Monoclinic Nb2W3Mo2 from first principles

The starting structure is that of W (Im-3m), with 2/7 of the W replaced by Mo and 2/7 of the W replaced by Nb in one ordered arrangement.

Method
The geometry is from LDA (GPAW, 500 eV cutoff) under symmetry constraints. Values from the machine-learned potential PET-OMat-S follow a separate relaxation.

Computing times, on virtual CPUs of a shared server
Method | k-points | One run
LDA (GPAW) | 13×13×6 | 5.8 min on 8 CPUs
r2SCAN (VASP) | 13×13×6 | not given
PET-OMat-S | n/a | under 1 s on 1 CPU
One run is the wall time to compute the 7-atom cell from scratch, at fixed geometry with those k-points, plus any analysis of its bands, orbitals and charges, which differs between methods.

The density of states is a broadened average over interpolated bands, and can be 20% or more from the value at the Fermi level itself.

Structure
data_Nb2W3Mo2
_symmetry_space_group_name_H-M 'C2/m'
_symmetry_Int_Tables_number 12
_cell_length_a 9.966
_cell_length_b 3.146
_cell_length_c 7.06
_cell_angle_alpha 90
_cell_angle_beta 98.25
_cell_angle_gamma 90
loop_
_atom_site_label
_atom_site_fract_x
_atom_site_fract_y
_atom_site_fract_z
Nb1 0.2134 0 0.6458
Mo1 0.0708 0 0.2119
W1 0 0.5 0.5
W2 0.3586 0 0.0691

Properties
Method | Formation energy (eV/atom) | Volume per atom (Å³) | Bulk modulus (GPa) | Density of states at E_F (states/eV per atom)
LDA | −0.072 | 15.65 | n/a | 0.46
PET-OMat-S | −0.051 | 16.58 | 246 | n/a

It has no band gap in LDA, and the states at the Fermi level are mainly W d, Mo d and Nb d.

Stability
At 0 K, PET-OMat-S finds no imaginary vibration in a supercell of 56 atoms.